Computed properties of MnCo4Pd (P2/m)

The starting structure is that of Co2Pd (P-3m1), with 1/2 of the Pd replaced by Mn in one ordered arrangement.

Structure relaxed by r2SCAN in the program VASP. Also run on that structure: N12 (VASP). Relaxed separately: PBEsol (VASP) and the machine-learned potential SevenNet-0.

Computing times, on virtual CPUs of a shared Intel Xeon server
Method | k-points | One run
r2SCAN (VASP) | 9×16×7 | not given
r2SCAN (GPAW) | 9×16×7 | 26 min on 8 CPUs
PBEsol (VASP) | 9×16×7 | not given
N12 (VASP) | 9×16×7 | not given
SevenNet-0 | n/a | under 1 s on 1 CPU
PBEsol+DMFT (w2dynamics) | 14×8×6 | not given
One run is the wall time to compute the 6-atom cell from scratch, at fixed geometry with those k-points, plus any analysis of its bands, orbitals and charges, which differs between methods. DMFT's k-points and times are for primitive cells, which can have fewer atoms, and one run covers its bands and all the iterations of its loop.

r2SCAN tends to overstate a metal's moments. The formation energy's elemental references include antiferromagnetic fcc Mn. N12 is a nonseparable gradient functional of the Minnesota family, fitted to molecules and solids. The density of states is a broadened average over interpolated bands, and can be 20% or more from the value at the Fermi level itself. Bulk MnCo4Pd was computed with parallel spins. At its relaxed geometry under PBEsol, one antiparallel start ends about 110 meV per magnetic atom higher, and no other order was tried. That test may not hold for r2SCAN, which finds much larger moments. The k-mesh alone can make changes of about 3% in the density of states, so its trend here is hardly resolved.

Property | r2SCAN | PBEsol | SevenNet-0 | N12
Formation energy (eV/atom) | −0.028 | 0.092 | 0.016 | n/a
Spin moment per atom (μB) | 1.91 | 1.69 | n/a | 1.71
Volume per atom (Å³) | 12.17 | 11.58 | 11.73 | n/a
Bulk modulus (GPa) | n/a | n/a | 138 | n/a
Density of states at E_F (states/eV per atom) | 0.64 | 0.91 | n/a | 0.97

It has no band gap in r2SCAN, and the states at the Fermi level are mainly Co d. Dynamical mean-field theory (PBEsol+DMFT in w2dynamics; U = 7.3 eV and J = 0.88 eV on Co d; U = 6 eV and J = 0.76 eV on Mn d; U = 5.1 eV and J = 0.7 eV on Pd d) describes the paramagnet at 600 K. Such results depend on U and J. The paramagnet is a metal whose carriers scatter off the localised d electrons of Mn, so no mass enhancement is given. It has unscreened d moments of up to 3.6 μB.

At 0 K, SevenNet-0 finds no imaginary vibration in a supercell of 48 atoms.

The crystal is monoclinic, P2/m (No. 10), with a = 4.389 Å, b = 2.641 Å, c = 6.303 Å, β = 92.4°. Its sites are Mn 1a (0, 0, 0); Co 2m (0.341, 0, 0.652), 2n (0.165, 1/2, 0.347); Pd 1e (1/2, 1/2, 0).